Relaxed structures: BaHgO2

Films of BaHgO2 with (11-20) faces were cut to different thicknesses. Each has the bulk's composition, and bare surfaces. Indices refer to the conventional cell of the ordered crystal (R-3m). The in-plane lattice was held at the bulk's, and all atoms relaxed.

BaHgO2 (R-3m), relaxed in PBE (Quantum ESPRESSO):
{"group": "R-3m", "cell": {"a": 4.192, "c": 19.506}, "sites": [["Ba", "3b", 0, 0, 0.5], ["Hg", "3a", 0, 0, 0], ["O", "6c", 0, 0, 0.1016]]}

The (11-20) surface of BaHgO2 (R-3m), 4.2 Å film, relaxed in PBE (Quantum ESPRESSO):
8
Lattice="6.9377 -0.0053 0 -2.5272 6.8059 0 0 0 15.1026" pbc="T T F"
Hg -1.264 3.403 6.609
O 3.923 2.507 6.651
O 0.488 4.294 6.651
Ba 3.469 -0.003 6.829
Ba 2.205 3.4 8.273
Hg 0 0 8.494
O 1.751 0.891 8.452
O 2.659 5.91 8.452

The (11-20) surface of BaHgO2 (R-3m), 6.3 Å film, relaxed in PBE (Quantum ESPRESSO):
12
Lattice="6.9377 -0.0053 0 -2.5272 6.8059 0 0 0 17.2052" pbc="T T F"
Ba 3.469 -0.003 6.632
O 3.929 2.476 6.698
Hg -1.264 3.403 6.678
O 0.482 4.324 6.698
Hg 0 0 8.603
O 1.868 0.658 8.603
Ba 2.205 3.4 8.603
O 2.542 6.143 8.603
O 3.929 2.476 10.507
Hg -1.264 3.403 10.527
O 0.482 4.324 10.507
Ba 3.469 -0.003 10.573

The (11-20) surface of BaHgO2 (R-3m), 8.4 Å film, relaxed in PBE (Quantum ESPRESSO):
16
Lattice="6.9377 -0.0053 0 -2.5272 6.8059 0 0 0 19.3078" pbc="T T F"
Ba 3.469 -0.003 6.692
O 3.924 2.496 6.71
Hg -1.264 3.403 6.681
O 0.486 4.305 6.71
Ba 2.205 3.4 8.49
Hg 0 0 8.586
O 1.859 0.686 8.571
O 2.552 6.115 8.571
O 3.815 2.712 10.737
Hg -1.264 3.403 10.722
O 0.595 4.089 10.737
Ba 3.469 -0.003 10.818
Hg 0 0 12.626
O 1.75 0.902 12.598
Ba 2.205 3.4 12.616
O 2.661 5.899 12.598
